Relaxed structures: GeAs2Te4

Biaxial strain was applied to GeAs2Te4 in the (0001) plane. Positive strain is tensile. The atoms and the rest of the lattice relaxed, so that the only stress is the imposed one.

GeAs2Te4 (R-3m), relaxed in r2SCAN+rVV10+SOC (our DFT code):
{"group": "R-3m", "cell": {"a": 4.088, "c": 40.303}, "sites": [["As", "6c", 0, 0, 0.4226], ["Ge", "3a", 0, 0, 0], ["Te", "6c", 0, 0, 0.1279], ["Te", "6c", 0, 0, 0.2901]]}

GeAs2Te4 (R-3m), -1.2% biaxial strain in the (0001) plane, relaxed in r2SCAN+rVV10 (our DFT code):
{"group": "R-3m", "cell": {"a": 4.037, "c": 40.803}, "sites": [["As", "6c", 0, 0, 0.4222], ["Ge", "3a", 0, 0, 0], ["Te", "6c", 0, 0, 0.1275], ["Te", "6c", 0, 0, 0.2903]]}

GeAs2Te4 (R-3m), -1.2% biaxial strain in the (0001) plane, relaxed in rVV10 (our DFT code):
{"group": "R-3m", "cell": {"a": 4.15, "c": 40.699}, "sites": [["As", "6c", 0, 0, 0.4247], ["Ge", "3a", 0, 0, 0], ["Te", "6c", 0, 0, 0.1305], ["Te", "6c", 0, 0, 0.2889]]}

GeAs2Te4 (R-3m), -1.2% biaxial strain in the (0001) plane, relaxed in r2SCAN+rVV10+SOC (our DFT code):
{"group": "R-3m", "cell": {"a": 4.039, "c": 40.834}, "sites": [["As", "6c", 0, 0, 0.4222], ["Ge", "3a", 0, 0, 0], ["Te", "6c", 0, 0, 0.1275], ["Te", "6c", 0, 0, 0.2904]]}

GeAs2Te4 (R-3m), -1.2% biaxial strain in the (0001) plane, relaxed in LDA (CP2K):
{"group": "R-3m", "cell": {"a": 4.02, "c": 39.601}, "sites": [["As", "6c", 0, 0, 0.4236], ["Ge", "3a", 0, 0, 0], ["Te", "6c", 0, 0, 0.1302], ["Te", "6c", 0, 0, 0.2895]]}

GeAs2Te4 (R-3m), +1.2% biaxial strain in the (0001) plane, relaxed in r2SCAN+rVV10 (our DFT code):
{"group": "R-3m", "cell": {"a": 4.135, "c": 39.714}, "sites": [["As", "6c", 0, 0, 0.4231], ["Ge", "3a", 0, 0, 0], ["Te", "6c", 0, 0, 0.1286], ["Te", "6c", 0, 0, 0.2898]]}

GeAs2Te4 (R-3m), +1.2% biaxial strain in the (0001) plane, relaxed in rVV10 (our DFT code):
{"group": "R-3m", "cell": {"a": 4.251, "c": 39.633}, "sites": [["As", "6c", 0, 0, 0.4256], ["Ge", "3a", 0, 0, 0], ["Te", "6c", 0, 0, 0.1316], ["Te", "6c", 0, 0, 0.2885]]}

GeAs2Te4 (R-3m), +1.2% biaxial strain in the (0001) plane, relaxed in r2SCAN+rVV10+SOC (our DFT code):
{"group": "R-3m", "cell": {"a": 4.137, "c": 39.756}, "sites": [["As", "6c", 0, 0, 0.423], ["Ge", "3a", 0, 0, 0], ["Te", "6c", 0, 0, 0.1285], ["Te", "6c", 0, 0, 0.2899]]}

GeAs2Te4 (R-3m), +1.2% biaxial strain in the (0001) plane, relaxed in LDA (CP2K):
{"group": "R-3m", "cell": {"a": 4.118, "c": 38.463}, "sites": [["As", "6c", 0, 0, 0.4247], ["Ge", "3a", 0, 0, 0], ["Te", "6c", 0, 0, 0.1316], ["Te", "6c", 0, 0, 0.2889]]}

GeAs2Te4 (R-3m), +2.4% biaxial strain in the (0001) plane, relaxed in r2SCAN+rVV10 (our DFT code):
{"group": "R-3m", "cell": {"a": 4.184, "c": 39.136}, "sites": [["As", "6c", 0, 0, 0.4236], ["Ge", "3a", 0, 0, 0], ["Te", "6c", 0, 0, 0.1292], ["Te", "6c", 0, 0, 0.2895]]}

GeAs2Te4 (R-3m), +2.4% biaxial strain in the (0001) plane, relaxed in rVV10 (our DFT code):
{"group": "R-3m", "cell": {"a": 4.301, "c": 39.117}, "sites": [["As", "6c", 0, 0, 0.426], ["Ge", "3a", 0, 0, 0], ["Te", "6c", 0, 0, 0.132], ["Te", "6c", 0, 0, 0.2883]]}

GeAs2Te4 (R-3m), +2.4% biaxial strain in the (0001) plane, relaxed in r2SCAN+rVV10+SOC (our DFT code):
{"group": "R-3m", "cell": {"a": 4.186, "c": 39.186}, "sites": [["As", "6c", 0, 0, 0.4235], ["Ge", "3a", 0, 0, 0], ["Te", "6c", 0, 0, 0.1291], ["Te", "6c", 0, 0, 0.2896]]}

GeAs2Te4 (R-3m), +2.4% biaxial strain in the (0001) plane, relaxed in LDA (CP2K):
{"group": "R-3m", "cell": {"a": 4.167, "c": 37.939}, "sites": [["As", "6c", 0, 0, 0.4252], ["Ge", "3a", 0, 0, 0], ["Te", "6c", 0, 0, 0.1321], ["Te", "6c", 0, 0, 0.2886]]}

GeAs2Te4 (R-3m), +2.4% biaxial strain in the (0001) plane, other dimensions held, relaxed in r2SCAN+rVV10 (our DFT code):
{"group": "R-3m", "cell": {"a": 4.184, "c": 40.267}, "sites": [["As", "6c", 0, 0, 0.4219], ["Ge", "3a", 0, 0, 0], ["Te", "6c", 0, 0, 0.1266], ["Te", "6c", 0, 0, 0.2904]]}

GeAs2Te4 (R-3m), +2.4% biaxial strain in the (0001) plane, other dimensions held, relaxed in rVV10 (our DFT code):
{"group": "R-3m", "cell": {"a": 4.301, "c": 40.176}, "sites": [["As", "6c", 0, 0, 0.4249], ["Ge", "3a", 0, 0, 0], ["Te", "6c", 0, 0, 0.1301], ["Te", "6c", 0, 0, 0.2888]]}

GeAs2Te4 (R-3m), +2.4% biaxial strain in the (0001) plane, other dimensions held, relaxed in r2SCAN+rVV10+SOC (our DFT code):
{"group": "R-3m", "cell": {"a": 4.186, "c": 40.302}, "sites": [["As", "6c", 0, 0, 0.4219], ["Ge", "3a", 0, 0, 0], ["Te", "6c", 0, 0, 0.1265], ["Te", "6c", 0, 0, 0.2904]]}

GeAs2Te4 (R-3m), +2.4% biaxial strain in the (0001) plane, other dimensions held, relaxed in LDA (CP2K):
{"group": "R-3m", "cell": {"a": 4.167, "c": 39.018}, "sites": [["As", "6c", 0, 0, 0.4238], ["Ge", "3a", 0, 0, 0], ["Te", "6c", 0, 0, 0.1298], ["Te", "6c", 0, 0, 0.2893]]}
